Computed properties of TaVSi (Imma)

This crystal was derived from TaVAl (Imma) by replacing Al by Si.

Method
The geometry is from r2SCAN (our DFT code, 500 eV cutoff) under symmetry constraints. Values from PBEsol (our DFT code) follow a separate relaxation.

Computing times, on virtual CPUs of a shared AMD EPYC server
Method | k-points | One run
r2SCAN (our DFT code) | 10×10×10 | 46 s on 1 CPU
PBEsol (our DFT code) | 10×10×10 | 36 s on 1 CPU
LAK (VASP) | 10×10×10 | not given
HSE06 (our DFT code) | 8×8×8 | 49 s on 4 CPUs
PBEsol+DMFT (w2dynamics) | 10×10×10 | not given
One run is the wall time to compute the 6-atom cell from scratch, at fixed geometry with those k-points, plus any analysis of its bands, orbitals and charges, which differs between methods. DMFT's k-points and times are for primitive cells, which can have fewer atoms, and one run covers its bands and all the iterations of its loop.

The plasma energy is the unscreened one, from the bands' slopes on the Fermi surface, which was sampled on a fine grid of its own, and not on the k-mesh. It is not the plasmon's energy, which is shifted by transitions between bands. Among metals that have been measured, Drude fits to optical data mostly come within 10% of such values for simple and noble metals. They are up to about 40% lower for transition metals and their compounds, and lower still for strongly correlated ones. The mean over directions is a root mean square. Spin-orbit coupling can matter with Ta: in tests on metals with 5d elements, it lowered the plasma energy by 5% typically and 17% at most. The resistivity is only the part that phonons cause in a perfect, ordered crystal, by the Boltzmann equation with harmonic phonons and no thermal expansion. In tests, half of 74 compounds measured 1.1 to 2 times r2SCAN's value, or 1.2 to 2.1 times PBEsol's, in part from their defects. A quarter measured more, carbides often several times as much, and a few about a third less than was computed. Spin-orbit coupling is left out, and can matter with Ta: in tests with Ta, W, Re, Ir and Pt, leaving it out put the resistivity 4 to 36% low. The mean over directions is the inverse of the mean conductivity, and is near a polycrystal's value.

Structure
Orthorhombic, Imma (No. 74), with a = 4.886 Å, b = 5.013 Å, c = 6.983 Å
Si 4a (0, 0, 0)
V 4d (1/4, 1/4, 3/4)
Ta 4e (0, 1/4, 0.373)

Properties
Method | Formation energy (eV/atom) | Volume per atom (Å³) | Resistivity from phonons at 300 K (mean over directions), in μΩ cm | Drude plasma energy (mean over directions), in eV
r2SCAN | −0.512 | 14.25 | 42.0 | 3.43
PBEsol | −0.525 | 14.05 | 39.9 | 3.29

It has no band gap in r2SCAN, and the states at the Fermi level are mainly V d and Ta d. It has none in HSE06 either. Dynamical mean-field theory (PBEsol+DMFT in w2dynamics; U = 4.9 eV and J = 0.64 eV on V d) describes the paramagnet at 600 K. Such results depend on U and J. The paramagnet is a Fermi liquid. It has a mass enhancement of 1.2 and no large unscreened d moment.

Stability
At 0 K, r2SCAN finds no imaginary vibration in a supercell of 48 atoms.